Relaxed structures: NbTi3O8

One point defect at a time was put into NbTi3O8: Ti vacancy (site 1 of 2); Ti vacancy (site 2 of 2). The perfect cell has 24 atoms. Its lattice was held, and the atoms relaxed.

A neutral Ti vacancy (site 1 of 2) in NbTi3O8 (Cmmm), 24-atom cell, relaxed in r2SCAN (VASP):
23
Lattice="0 6.5689 0 6.6188 0 0 3.3094 3.2845 -5.9733" pbc="T T T"
Ti 3.322 3.284 -5.931
O 3.308 5.167 -5.787
O 3.307 7.967 -5.785
Ti 3.343 6.567 -4.631
O 4.621 3.28 -4.494
O 8.598 3.282 -4.516
O 5.302 6.566 -4.495
O 7.955 6.564 -4.504
Ti 6.569 3.28 -4.428
O 6.646 1.899 -3.219
O 6.641 4.661 -3.22
O 3.291 5.282 -2.964
Nb 6.607 6.564 -2.967
O 3.288 7.848 -2.964
Nb 3.177 3.28 -2.852
O 4.541 3.278 -1.505
O 1.299 6.564 -1.48
Ti 3.307 6.564 -1.469
O 5.318 6.567 -1.491
O 2.033 3.281 -1.42
Ti 3.407 3.279 -0.062
O 3.316 1.286 -0.049
O 3.318 5.275 -0.049

A neutral Ti vacancy (site 1 of 2) in NbTi3O8 (Cmmm), 24-atom cell, relaxed in PBEsol (Quantum ESPRESSO):
23
Lattice="0 6.5571 0 6.6095 0 0 3.3048 3.2785 -5.9297" pbc="T T T"
Ti 3.32 3.276 -5.897
O 3.298 5.154 -5.74
O 3.299 7.953 -5.74
Ti 3.348 6.554 -4.597
O 4.611 3.275 -4.452
O 8.58 3.275 -4.495
O 5.292 6.553 -4.454
O 7.951 6.554 -4.466
Ti 6.539 3.275 -4.394
O 6.65 1.903 -3.19
O 6.65 4.647 -3.191
Nb 6.6 6.554 -2.956
O 3.279 5.269 -2.94
O 3.279 7.837 -2.94
Nb 3.144 3.274 -2.847
O 4.534 3.275 -1.508
O 1.3 6.553 -1.463
Ti 3.307 6.552 -1.453
O 5.308 6.553 -1.48
O 2.028 3.274 -1.39
Ti 3.425 3.274 -0.075
O 3.315 1.286 -0.049
O 3.315 5.264 -0.049
